Relaxed structures: MgLaAg2

In MgLaAg2, every Mg atom was replaced by Al, Zn or In. Each began in the structure of MgLaAg2, and the atoms and the lattice relaxed within its symmetry.

MgLaAg2 (R-3m), relaxed in PBEsol (our DFT code):
{"group": "R-3m", "cell": {"a": 4.799, "c": 13.915}, "sites": [["Ag", "6c", 0, 0, 0.2193], ["La", "3a", 0, 0, 0], ["Mg", "3b", 0, 0, 0.5]]}

MgLaAg2 (R-3m), relaxed in SCAN+rVV10 (VASP):
{"group": "R-3m", "cell": {"a": 4.768, "c": 14.303}, "sites": [["Ag", "6c", 0, 0, 0.2145], ["La", "3a", 0, 0, 0], ["Mg", "3b", 0, 0, 0.5]]}

MgLaAg2 (R-3m), relaxed in HSE06 (our DFT code):
{"group": "R-3m", "cell": {"a": 4.885, "c": 14.179}, "sites": [["Ag", "6c", 0, 0, 0.2181], ["La", "3a", 0, 0, 0], ["Mg", "3b", 0, 0, 0.5]]}

MgLaAg2 (R-3m), relaxed in WC (SIESTA):
{"group": "R-3m", "cell": {"a": 4.78, "c": 14.132}, "sites": [["Ag", "6c", 0, 0, 0.2179], ["La", "3a", 0, 0, 0], ["Mg", "3b", 0, 0, 0.5]]}

AlLaAg2 (R-3m), relaxed in SCAN+rVV10 (VASP):
{"group": "R-3m", "cell": {"a": 4.548, "c": 15.044}, "sites": [["Ag", "6c", 0, 0, 0.2085], ["Al", "3b", 0, 0, 0.5], ["La", "3a", 0, 0, 0]]}

AlLaAg2 (R-3m), relaxed in r2SCAN (our DFT code):
{"group": "R-3m", "cell": {"a": 4.634, "c": 14.794}, "sites": [["Ag", "6c", 0, 0, 0.2104], ["Al", "3b", 0, 0, 0.5], ["La", "3a", 0, 0, 0]]}

AlLaAg2 (R-3m), relaxed in HSE06 (our DFT code):
{"group": "R-3m", "cell": {"a": 4.726, "c": 14.173}, "sites": [["Ag", "6c", 0, 0, 0.216], ["Al", "3b", 0, 0, 0.5], ["La", "3a", 0, 0, 0]]}

AlLaAg2 (R-3m), relaxed in WC (SIESTA):
{"group": "R-3m", "cell": {"a": 4.63, "c": 14.421}, "sites": [["Ag", "6c", 0, 0, 0.2137], ["Al", "3b", 0, 0, 0.5], ["La", "3a", 0, 0, 0]]}

ZnLaAg2 (R-3m), relaxed in PBEsol (our DFT code):
{"group": "R-3m", "cell": {"a": 4.57, "c": 14.472}, "sites": [["Ag", "6c", 0, 0, 0.2113], ["La", "3a", 0, 0, 0], ["Zn", "3b", 0, 0, 0.5]]}

ZnLaAg2 (R-3m), relaxed in LDA (Quantum ESPRESSO):
{"group": "R-3m", "cell": {"a": 4.506, "c": 14.36}, "sites": [["Ag", "6c", 0, 0, 0.211], ["La", "3a", 0, 0, 0], ["Zn", "3b", 0, 0, 0.5]]}

ZnLaAg2 (R-3m), relaxed in SCAN+rVV10 (VASP):
{"group": "R-3m", "cell": {"a": 4.569, "c": 14.663}, "sites": [["Ag", "6c", 0, 0, 0.2102], ["La", "3a", 0, 0, 0], ["Zn", "3b", 0, 0, 0.5]]}

ZnLaAg2 (R-3m), relaxed in WC (SIESTA):
{"group": "R-3m", "cell": {"a": 4.564, "c": 14.608}, "sites": [["Ag", "6c", 0, 0, 0.211], ["La", "3a", 0, 0, 0], ["Zn", "3b", 0, 0, 0.5]]}

InLaAg2 (Fm-3m), unstable to distortion according to a learned potential, relaxed in PBEsol (our DFT code):
{"group": "Fm-3m", "cell": {"a": 7.108}, "sites": [["Ag", "8c", 0.25, 0.25, 0.25], ["In", "4b", 0, 0, 0.5], ["La", "4a", 0, 0, 0]]}

InLaAg2 (started in Fm-3m), unstable to distortion according to a learned potential, relaxed in SCAN+rVV10 (VASP):
{"group": "R-3m", "cell": {"a": 5.05, "c": 12.384}, "sites": [["Ag", "6c", 0, 0, 0.2497], ["In", "3b", 0, 0, 0.5], ["La", "3a", 0, 0, 0]]}

InLaAg2 (started in Fm-3m), unstable to distortion according to a learned potential, relaxed in HSE06 (our DFT code):
{"group": "R-3m", "cell": {"a": 5.107, "c": 12.513}, "sites": [["Ag", "6c", 0, 0, 0.25], ["In", "3b", 0, 0, 0.5], ["La", "3a", 0, 0, 0]]}

InLaAg2 (started in Fm-3m), unstable to distortion according to a learned potential, relaxed in WC (SIESTA):
{"group": "R-3m", "cell": {"a": 5.031, "c": 12.329}, "sites": [["Ag", "6c", 0, 0, 0.2499], ["In", "3b", 0, 0, 0.5], ["La", "3a", 0, 0, 0]]}

ZnLaAg2 (R-3m), held on the lattice of MgLaAg2, relaxed in PBEsol (our DFT code):
{"group": "R-3m", "cell": {"a": 4.799, "c": 13.915}, "sites": [["Ag", "6c", 0, 0, 0.2162], ["La", "3a", 0, 0, 0], ["Zn", "3b", 0, 0, 0.5]]}

ZnLaAg2 (R-3m), held on the lattice of MgLaAg2, relaxed in SCAN+rVV10 (VASP):
{"group": "R-3m", "cell": {"a": 4.773, "c": 14.261}, "sites": [["Ag", "6c", 0, 0, 0.2129], ["La", "3a", 0, 0, 0], ["Zn", "3b", 0, 0, 0.5]]}

ZnLaAg2 (R-3m), held on the lattice of MgLaAg2, relaxed in r2SCAN (our DFT code):
{"group": "R-3m", "cell": {"a": 4.843, "c": 14.21}, "sites": [["Ag", "6c", 0, 0, 0.2148], ["La", "3a", 0, 0, 0], ["Zn", "3b", 0, 0, 0.5]]}

ZnLaAg2 (R-3m), held on the lattice of MgLaAg2, relaxed in HSE06 (our DFT code):
{"group": "R-3m", "cell": {"a": 4.884, "c": 14.181}, "sites": [["Ag", "6c", 0, 0, 0.216], ["La", "3a", 0, 0, 0], ["Zn", "3b", 0, 0, 0.5]]}

ZnLaAg2 (R-3m), held on the lattice of MgLaAg2, relaxed in WC (SIESTA):
{"group": "R-3m", "cell": {"a": 4.78, "c": 14.14}, "sites": [["Ag", "6c", 0, 0, 0.2141], ["La", "3a", 0, 0, 0], ["Zn", "3b", 0, 0, 0.5]]}
